Relaxed structures: Sb3Te2Se2

The amount of S in Sb3Te2Se2 was varied, by putting it in place of one Te atom in cells of 42, 28 and 14 atoms. In each cell the atoms and the lattice relaxed.

Sb3Te2Se2 (C2/m), relaxed in PBEsol (our DFT code):
{"group": "C2/m", "cell": {"a": 13.712, "b": 4.261, "c": 7.194, "beta": 94.99}, "sites": [["Sb", "2a", 0, 0, 0], ["Sb", "4i", 0.242, 0.5, 0.2432], ["Se", "4i", 0.1271, 0.5, 0.898], ["Te", "4i", 0.1168, 0, 0.3849]]}

Sb3Te2Se2 (C2/m), relaxed in HISS (our DFT code):
{"group": "C2/m", "cell": {"a": 14.25, "b": 4.102, "c": 7.747, "beta": 94.96}, "sites": [["Sb", "2a", 0, 0, 0], ["Sb", "4i", 0.233, 0.5, 0.2484], ["Se", "4i", 0.1312, 0.5, 0.9323], ["Te", "4i", 0.1179, 0, 0.3785]]}

Sb3Te2Se2 (C2/m), relaxed in HSE06 (our DFT code):
{"group": "C2/m", "cell": {"a": 14.07, "b": 4.212, "c": 7.487, "beta": 95.54}, "sites": [["Sb", "2a", 0, 0, 0], ["Sb", "4i", 0.2382, 0.5, 0.2444], ["Se", "4i", 0.1283, 0.5, 0.9148], ["Te", "4i", 0.12, 0, 0.3785]]}

Sb3Te2Se2 (C2/m), relaxed in LDA (CP2K):
{"group": "C2/m", "cell": {"a": 13.752, "b": 4.217, "c": 7.176, "beta": 94.88}, "sites": [["Sb", "2a", 0, 0, 0], ["Sb", "4i", 0.241, 0.5, 0.244], ["Se", "4i", 0.1274, 0.5, 0.8979], ["Te", "4i", 0.1159, 0, 0.3874]]}

S substituting for Te in Sb3Te2Se2 (C2/m), 8.33% S, relaxed in r2SCAN (our DFT code) (doubtful: the cells may differ in a second way, such as a distortion that only some of them made, so their differences needn't come from the stated change):
42
Lattice="6.5398 6.2126 7.5047 6.5398 -6.2126 7.5047 7.9155 -6.2126 -7.348" pbc="T T T"
S 9.787 -6.213 -4.624
Sb 11.177 -2.077 -1.822
Sb 11.209 -6.213 -1.656
Se 9.161 -4.118 -0.563
Sb 7.277 -1.992 0.073
Sb 14.326 0 0.208
Se 5.241 -4.213 0.691
Se 5.346 0 0.727
Se 12.611 -10.363 0.81
Se 12.378 -6.213 0.753
Se 12.611 -2.062 0.81
Sb 10.451 -8.288 1.873
Sb 10.451 -4.137 1.873
Sb 3.253 -1.95 1.895
Sb 10.508 0 2.165
Te 8.615 -2.039 2.926
Te 8.615 2.039 2.926
Te 15.88 -8.359 3.049
Te 8.753 -6.213 3.022
Te 15.88 -4.066 3.049
Te 5.053 -2.088 4.596
Te 5.053 2.088 4.596
Te 12.283 -8.293 4.671
Te 12.283 -4.132 4.671
Te 12.387 0 4.752
Sb 10.531 -6.213 5.642
Sb 17.717 -4.135 5.683
Sb 10.496 -2.055 5.735
Sb 10.496 2.055 5.735
Se 15.541 -6.213 6.901
Se 8.452 -4.098 6.887
Se 15.701 -2.094 6.942
Se 8.452 4.098 6.887
Se 8.515 0 6.952
Sb 13.817 -4.22 7.578
Sb 6.603 -2.177 7.555
Sb 13.633 0 7.581
Sb 6.603 2.177 7.555
Se 11.781 -1.999 8.196
Sb 9.793 -4.263 9.4
Sb 9.789 0 9.416
Te 11.699 0 12.203

S substituting for Te in Sb3Te2Se2 (C2/m), 8.33% S, relaxed in PBEsol (our DFT code):
42
Lattice="6.2232 6.2879 7.1823 6.2232 -6.2879 7.1823 7.6208 -6.2879 -7.1094" pbc="T T T"
Sb 7.651 -6.288 -6.976
S 9.297 -6.288 -4.541
Sb 10.636 -6.288 -1.821
Sb 10.671 -2.094 -1.689
Se 8.733 -4.206 -0.709
Sb 6.917 -2.103 0.037
Sb 13.843 -8.388 0.079
Sb 13.843 -4.188 0.079
Se 11.93 -6.288 0.677
Se 12.008 -10.469 0.832
Se 5.074 -4.177 0.783
Se 12.008 -2.106 0.832
Se 5.113 0 0.759
Sb 10.075 -8.379 1.782
Sb 10.075 -4.197 1.782
Sb 3.156 -2.016 1.787
Sb 10.094 0 1.807
Te 8.246 -6.288 2.821
Te 8.255 -2.095 2.814
Te 8.255 2.095 2.814
Te 15.179 -8.407 2.865
Te 15.179 -4.169 2.865
Te 11.791 -8.384 4.431
Te 11.791 -4.192 4.431
Te 4.888 -2.105 4.397
Te 11.806 0 4.44
Te 4.888 2.105 4.397
Sb 9.958 -6.288 5.44
Sb 16.894 -4.194 5.493
Sb 9.971 -2.095 5.462
Sb 9.971 2.095 5.462
Se 14.974 -6.288 6.487
Se 8.032 -4.205 6.461
Se 14.956 -2.082 6.473
Se 8.064 0 6.501
Se 8.032 4.205 6.461
Sb 13.14 -4.185 7.219
Sb 13.116 0 7.228
Se 11.297 -2.111 7.965
Sb 9.379 -4.271 8.969
Sb 9.397 0 9.014
Te 11.147 0 11.691

S substituting for Te in Sb3Te2Se2 (C2/m), 8.33% S, relaxed in HSE06 (our DFT code) (doubtful: the cells may differ in a second way, such as a distortion that only some of them made, so their differences needn't come from the stated change):
42
Lattice="6.5252 6.1709 7.5877 6.5252 -6.1709 7.5877 7.9588 -6.1709 -7.4823" pbc="T T T"
S 9.85 -6.171 -4.757
Sb 11.206 -2.046 -1.975
Sb 11.27 -6.171 -1.718
Se 9.153 -4.103 -0.571
Sb 7.341 -1.956 0.023
Sb 14.537 -8.398 0.203
Sb 14.537 -3.944 0.203
Sb 14.334 0 0.177
Se 5.205 -4.182 0.626
Se 12.346 -6.171 0.699
Se 5.337 0 0.665
Se 12.681 -10.311 0.767
Se 12.681 -2.031 0.767
Sb 10.429 -8.225 1.81
Sb 10.429 -4.117 1.81
Sb 3.237 -1.943 1.888
Sb 10.499 0 2.307
Te 8.572 -2.016 2.846
Te 8.572 2.016 2.846
Te 15.899 -8.303 2.978
Te 8.835 -6.171 3.025
Te 15.899 -4.039 2.978
Te 12.278 -8.254 4.714
Te 12.278 -4.088 4.714
Te 5.019 -2.077 4.674
Te 5.019 2.077 4.674
Te 12.437 0 4.896
Sb 17.731 -4.125 5.613
Sb 10.626 -6.171 5.736
Sb 10.507 -2.016 5.81
Sb 10.507 2.016 5.81
Se 15.53 -6.171 6.935
Se 8.49 -4.044 7.02
Se 15.678 -2.068 7.017
Se 8.49 4.044 7.02
Se 8.576 0 7.077
Sb 13.866 -4.214 7.61
Sb 13.599 0 7.66
Se 11.731 -1.989 8.214
Sb 9.762 -4.228 9.475
Sb 9.75 0 9.468
Te 11.67 0 12.392

S substituting for Te in Sb3Te2Se2 (C2/m), 8.33% S, relaxed in LDA (CP2K):
42
Lattice="6.185 6.2866 7.1511 6.185 -6.2866 7.1511 7.5763 -6.2866 -7.0803" pbc="T T T"
Sb 7.612 -6.287 -6.944
S 9.203 -6.287 -4.525
Sb 10.574 -6.287 -1.807
Sb 10.621 -2.093 -1.669
Se 8.677 -4.206 -0.715
Sb 6.875 -2.1 0.035
Sb 13.756 -8.385 0.077
Sb 13.756 -4.188 0.077
Se 11.858 -6.287 0.687
Se 11.94 -10.465 0.84
Se 5.04 -4.171 0.787
Se 11.94 -2.108 0.84
Se 5.076 0 0.759
Sb 10.004 -8.375 1.767
Sb 10.004 -4.198 1.767
Sb 3.12 -2.018 1.768
Sb 10.021 0 1.794
Te 8.183 -6.287 2.813
Te 8.193 -2.094 2.807
Te 8.193 2.094 2.807
Te 15.077 -8.408 2.86
Te 15.077 -4.165 2.86
Te 11.736 -8.381 4.405
Te 11.736 -4.193 4.405
Te 4.869 -2.101 4.375
Te 11.767 0 4.411
Te 4.869 2.101 4.375
Sb 9.911 -6.287 5.425
Sb 9.931 -2.092 5.444
Sb 9.931 2.092 5.444
Sb 16.806 -4.193 5.482
Se 7.988 -4.201 6.424
Se 14.862 -2.081 6.436
Se 7.988 4.201 6.424
Se 14.891 -6.287 6.452
Se 8.02 0 6.459
Sb 13.06 -4.186 7.186
Sb 13.039 0 7.195
Se 11.225 -2.115 7.938
Sb 9.305 -4.268 8.919
Sb 9.324 0 8.955
Te 11.085 0 11.628

S substituting for Te in Sb3Te2Se2 (C2/m), 12.5% S, relaxed in r2SCAN (our DFT code) (doubtful: the cells may differ in a second way, such as a distortion that only some of them made, so their differences needn't come from the stated change):
28
Lattice="-7.3003 -6.1899 -0.0323 -6.5445 2.0468 -7.4131 8.0514 -2.0713 -7.3771" pbc="T T T"
Se -0.398 -2.075 -14.142
Sb -2.545 -4.318 -13.084
S -3.921 -6.237 -12.151
Te -4.436 -2.177 -12.003
Te -0.782 -4.145 -10.275
Te -0.502 -0.048 -10.218
Sb -2.456 -2.029 -9.398
Sb -2.551 -6.169 -9.154
Sb -9.76 -4.122 -9.208
Se -4.566 -4.06 -8.124
Se -4.796 0.055 -8.063
Se 2.612 -2.153 -7.988
Sb -6.529 -1.99 -7.368
Sb 0.714 -0.078 -7.417
Sb -6.579 1.927 -7.405
Sb 0.764 -4.067 -7.319
Se -1.484 -6.155 -6.726
Se -8.507 -4.151 -6.729
Se -0.995 -2.085 -6.714
Sb -3.366 -4.111 -5.701
Sb 3.97 -2.103 -5.472
Sb -3.293 0.063 -5.445
Te -5.241 -1.948 -4.59
Te -5.053 -6.175 -4.519
Te -1.508 -4.121 -2.906
Te -1.402 0.024 -2.74
Sb -3.292 -2.085 -1.882
Se -5.202 -4.22 -0.761

S substituting for Te in Sb3Te2Se2 (C2/m), 12.5% S, relaxed in PBEsol (our DFT code):
28
Lattice="-6.905 -6.224 -0.0227 -6.2447 2.1328 -7.1861 7.6469 -2.1099 -7.1063" pbc="T T T"
Sb 1.419 0.004 -14.16
Se -0.446 -2.087 -13.518
Sb -2.375 -4.245 -12.552
S -3.825 -6.235 -11.723
Te -4.217 -2.103 -11.537
Te -0.622 0.029 -9.954
Te -0.643 -4.147 -9.926
Sb -2.491 -6.227 -8.98
Sb -9.373 -4.082 -8.98
Sb -2.464 -2.027 -8.908
Se -4.382 -4.116 -7.909
Se 2.513 -2.129 -7.864
Se -4.392 0.088 -7.865
Sb -6.214 -2.01 -7.166
Sb 0.692 0.008 -7.157
Sb 0.693 -4.173 -7.122
Se -1.235 -6.238 -6.484
Se -8.014 -4.099 -6.462
Se -1.123 -2.04 -6.408
Sb -3.07 -4.138 -5.41
Sb 3.857 -2.138 -5.367
Sb -3.049 0.103 -5.348
Te -4.877 -6.229 -4.39
Te -4.895 -1.987 -4.385
Te -1.317 -4.128 -2.793
Te -1.299 0.01 -2.662
Sb -3.167 -2.055 -1.745
Se -5.118 -4.19 -0.76

S substituting for Te in Sb3Te2Se2 (C2/m), 12.5% S, relaxed in LDA (CP2K):
28
Lattice="-6.8807 -6.2065 -0.0328 -6.2252 2.1174 -7.1589 7.6081 -2.102 -7.0682" pbc="T T T"
Sb 1.395 -0.005 -14.092
Se -0.459 -2.09 -13.451
Sb -2.396 -4.238 -12.496
S -3.853 -6.22 -11.657
Te -4.23 -2.11 -11.478
Te -0.636 -4.144 -9.892
Te -0.599 0.023 -9.931
Sb -2.489 -6.213 -8.942
Sb -9.324 -4.086 -8.948
Sb -2.444 -2.025 -8.868
Se -4.368 -4.106 -7.892
Se 2.493 -2.122 -7.837
Se -4.379 0.08 -7.843
Sb 0.682 -4.171 -7.092
Sb -6.196 -2.006 -7.14
Sb 0.688 0.006 -7.129
Se -1.236 -6.223 -6.445
Se -7.994 -4.092 -6.44
Se -1.133 -2.03 -6.376
Sb -3.075 -4.126 -5.397
Sb 3.818 -2.128 -5.343
Sb -3.053 0.1 -5.333
Te -4.88 -6.21 -4.368
Te -4.894 -1.981 -4.36
Te -1.304 -4.114 -2.798
Te -1.287 0.007 -2.668
Sb -3.143 -2.054 -1.739
Se -5.101 -4.181 -0.766

S substituting for Te in Sb3Te2Se2 (C2/m), 25% S, relaxed in r2SCAN (our DFT code):
14
Lattice="7.1524 -2.0363 0.0259 -0.7119 4.1451 7.4193 -0.7359 -4.079 7.377" pbc="T T T"
Sb 0.047 0.017 0.073
Sb 3.166 -1.953 1.858
S 1.741 -0.001 2.675
Te 5.025 -2.029 4.523
Sb 3.144 -4.068 5.51
Sb 3.257 0.037 5.564
Se 1.094 -2.07 6.773
Se 1.152 2.145 6.754
Sb 6.37 -2.021 7.47
Se 4.42 0.002 8.019
Se 4.506 -4.011 8.11
Sb 2.481 -2.116 9.299
Te 0.646 0.066 10.277
Te 4.319 -1.968 12.032

S substituting for Te in Sb3Te2Se2 (C2/m), 25% S, relaxed in PBEsol (our DFT code):
14
Lattice="6.853 -2.1106 0.0049 -0.7254 4.2164 7.0774 -0.7176 -4.1991 7.0681" pbc="T T T"
Sb 0.016 -0.006 0.151
S 1.596 -0.006 2.526
Te 4.84 -2.103 4.311
Sb 3.012 -4.194 5.338
Sb 2.966 0.011 5.277
Se 1.062 2.128 6.309
Se 1.053 -2.133 6.353
Sb 6.1 -2.095 7.092
Se 4.192 -0.02 7.766
Se 4.334 -4.167 7.874
Sb 2.36 -2.179 8.838
Sb 2.355 2.165 8.804
Te 0.557 0.031 9.831
Te 4.147 -2.094 11.51

S substituting for Te in Sb3Te2Se2 (C2/m), 25% S, relaxed in HSE06 (our DFT code) (doubtful: the cells may differ in a second way, such as a distortion that only some of them made, so their differences needn't come from the stated change):
14
Lattice="7.1458 -2.0062 0.0093 -0.7211 4.1119 7.5647 -0.7591 -4.0401 7.5169" pbc="T T T"
S 1.739 0.008 2.688
Te 5 -2.009 4.64
Sb 3.144 -4.022 5.588
Sb 3.273 0.043 5.656
Se 1.102 -2.05 6.981
Se 1.171 2.146 6.969
Sb -0.671 -4.013 7.559
Sb 6.293 -2 7.639
Se 4.374 0.006 8.099
Se 4.451 -3.948 8.178
Sb 2.397 2.176 9.439
Sb 2.453 -2.093 9.464
Te 0.616 0.074 10.431
Te 4.298 -1.934 12.282

S substituting for Te in Sb3Te2Se2 (C2/m), 25% S, relaxed in LDA (CP2K):
14
Lattice="6.8652 -2.0863 0.0148 -0.7155 4.1694 7.0446 -0.7107 -4.1581 7.0382" pbc="T T T"
Sb 0.014 -0.008 0.15
S 1.572 -0.007 2.542
Te 4.883 -2.082 4.278
Sb 3.045 -4.148 5.319
Sb 2.989 0.003 5.254
Se 1.068 -2.108 6.323
Se 1.079 2.101 6.278
Sb 6.125 -2.072 7.068
Se 4.209 -0.02 7.747
Se 4.345 -4.129 7.85
Sb 2.366 -2.151 8.806
Sb 2.358 2.139 8.772
Te 0.552 0.029 9.808
Te 4.183 -2.078 11.447
